Relaxed structures: Ga3AlN2P2

In Ga3AlN2P2, every P atom was replaced by As or Sb. Each began in the structure of Ga3AlN2P2, and the atoms and the lattice relaxed within its symmetry.

Ga3AlN2Sb2 (Cmm2), unstable to distortion according to a learned potential, relaxed in PBEsol (VASP):
{"group": "Cmm2", "cell": {"a": 6.443, "b": 7.98, "c": 5.728}, "sites": [["Al", "2a", 0, 0, 0.0916], ["Ga", "2b", 0, 0.5, 0.0679], ["Ga", "4c", 0.25, 0.25, 0.3814], ["N", "4d", 0.2489, 0, 0.2617], ["Sb", "4e", 0, 0.2457, 0.7771]]}
